Relaxed structures: V2GaC

In V2GaC, every V atom was replaced by Nb, Mo or Ta. Each began in the structure of V2GaC, and the atoms and the lattice relaxed within its symmetry.

V2GaC (R-3m), relaxed in PBEsol (GPAW):
{"group": "R-3m", "cell": {"a": 2.912, "c": 19.291}, "sites": [["C", "3b", 0, 0, 0.5], ["Ga", "3a", 0, 0, 0], ["V", "6c", 0, 0, 0.223]]}

V2GaC (R-3m), relaxed in vdW-DF3-opt1 (Quantum ESPRESSO):
{"group": "R-3m", "cell": {"a": 2.915, "c": 19.205}, "sites": [["C", "3b", 0, 0, 0.5], ["Ga", "3a", 0, 0, 0], ["V", "6c", 0, 0, 0.2232]]}

V2GaC (R-3m), relaxed in HSE12s (our DFT code):
{"group": "R-3m", "cell": {"a": 2.888, "c": 19.337}, "sites": [["C", "3b", 0, 0, 0.5], ["Ga", "3a", 0, 0, 0], ["V", "6c", 0, 0, 0.2219]]}

V2GaC (R-3m), relaxed in HSE06 (our DFT code):
{"group": "R-3m", "cell": {"a": 2.901, "c": 19.323}, "sites": [["C", "3b", 0, 0, 0.5], ["Ga", "3a", 0, 0, 0], ["V", "6c", 0, 0, 0.2221]]}

Nb2GaC (R-3m), relaxed in r2SCAN (our DFT code):
{"group": "R-3m", "cell": {"a": 3.149, "c": 20.394}, "sites": [["C", "3b", 0, 0, 0.5], ["Ga", "3a", 0, 0, 0], ["Nb", "6c", 0, 0, 0.2255]]}

Nb2GaC (R-3m), relaxed in PBEsol (GPAW):
{"group": "R-3m", "cell": {"a": 3.121, "c": 20.3}, "sites": [["C", "3b", 0, 0, 0.5], ["Ga", "3a", 0, 0, 0], ["Nb", "6c", 0, 0, 0.2253]]}

Nb2GaC (R-3m), relaxed in HSE12s (our DFT code):
{"group": "R-3m", "cell": {"a": 3.125, "c": 20.485}, "sites": [["C", "3b", 0, 0, 0.5], ["Ga", "3a", 0, 0, 0], ["Nb", "6c", 0, 0, 0.2245]]}

Nb2GaC (R-3m), relaxed in HSE06 (our DFT code):
{"group": "R-3m", "cell": {"a": 3.129, "c": 20.464}, "sites": [["C", "3b", 0, 0, 0.5], ["Ga", "3a", 0, 0, 0], ["Nb", "6c", 0, 0, 0.2247]]}

Mo2GaC (R-3m), relaxed in PBEsol (GPAW):
{"group": "R-3m", "cell": {"a": 3.023, "c": 20.05}, "sites": [["C", "3b", 0, 0, 0.5], ["Ga", "3a", 0, 0, 0], ["Mo", "6c", 0, 0, 0.2241]]}

Mo2GaC (R-3m), relaxed in HSE12s (our DFT code):
{"group": "R-3m", "cell": {"a": 3.026, "c": 20.067}, "sites": [["C", "3b", 0, 0, 0.5], ["Ga", "3a", 0, 0, 0], ["Mo", "6c", 0, 0, 0.2228]]}

Mo2GaC (R-3m), relaxed in HSE06 (our DFT code):
{"group": "R-3m", "cell": {"a": 3.033, "c": 20.079}, "sites": [["C", "3b", 0, 0, 0.5], ["Ga", "3a", 0, 0, 0], ["Mo", "6c", 0, 0, 0.223]]}

Ta2GaC (R-3m), relaxed in PBEsol (GPAW):
{"group": "R-3m", "cell": {"a": 3.108, "c": 20.414}, "sites": [["C", "3b", 0, 0, 0.5], ["Ga", "3a", 0, 0, 0], ["Ta", "6c", 0, 0, 0.2255]]}

Ta2GaC (R-3m), relaxed in vdW-DF3-opt1 (Quantum ESPRESSO):
{"group": "R-3m", "cell": {"a": 3.117, "c": 20.293}, "sites": [["C", "3b", 0, 0, 0.5], ["Ga", "3a", 0, 0, 0], ["Ta", "6c", 0, 0, 0.2259]]}

Ta2GaC (R-3m), relaxed in HSE12s (our DFT code):
{"group": "R-3m", "cell": {"a": 3.112, "c": 20.523}, "sites": [["C", "3b", 0, 0, 0.5], ["Ga", "3a", 0, 0, 0], ["Ta", "6c", 0, 0, 0.2248]]}

Ta2GaC (R-3m), relaxed in HSE06 (our DFT code):
{"group": "R-3m", "cell": {"a": 3.118, "c": 20.48}, "sites": [["C", "3b", 0, 0, 0.5], ["Ga", "3a", 0, 0, 0], ["Ta", "6c", 0, 0, 0.2249]]}

Nb2GaC (R-3m), held on the lattice of V2GaC, relaxed in r2SCAN (our DFT code):
{"group": "R-3m", "cell": {"a": 2.92, "c": 19.36}, "sites": [["C", "3b", 0, 0, 0.5], ["Ga", "3a", 0, 0, 0], ["Nb", "6c", 0, 0, 0.2293]]}

Nb2GaC (R-3m), held on the lattice of V2GaC, relaxed in PBEsol (GPAW):
{"group": "R-3m", "cell": {"a": 2.912, "c": 19.291}, "sites": [["C", "3b", 0, 0, 0.5], ["Ga", "3a", 0, 0, 0], ["Nb", "6c", 0, 0, 0.229]]}

Nb2GaC (R-3m), held on the lattice of V2GaC, relaxed in HSE12s (our DFT code):
{"group": "R-3m", "cell": {"a": 2.887, "c": 19.338}, "sites": [["C", "3b", 0, 0, 0.5], ["Ga", "3a", 0, 0, 0], ["Nb", "6c", 0, 0, 0.2287]]}

Nb2GaC (R-3m), held on the lattice of V2GaC, relaxed in HSE06 (our DFT code):
{"group": "R-3m", "cell": {"a": 2.901, "c": 19.325}, "sites": [["C", "3b", 0, 0, 0.5], ["Ga", "3a", 0, 0, 0], ["Nb", "6c", 0, 0, 0.2287]]}
